Relaxed structures: CdZn6O7

In CdZn6O7, every Cd atom was replaced by Mg, Ge or Hg. Each began in the structure of CdZn6O7, and the atoms and the lattice relaxed within its symmetry.

MgZn6O7 (C2/m), held on the lattice of CdZn6O7, relaxed in PBE:
{"group": "C2/m", "cell": {"a": 10.295, "b": 3.097, "c": 9.413, "beta": 95.69}, "sites": [["Mg", "2b", 0, 0.5, 0], ["O", "2c", 0, 0, 0.5], ["O", "4i", 0.0713, 0.5, 0.7877], ["O", "4i", 0.1399, 0, 0.0696], ["O", "4i", 0.2142, 0.5, 0.3566], ["Zn", "4i", 0.0705, 0, 0.2865], ["Zn", "4i", 0.143, 0.5, 0.5736], ["Zn", "4i", 0.217, 0, 0.8578]]}
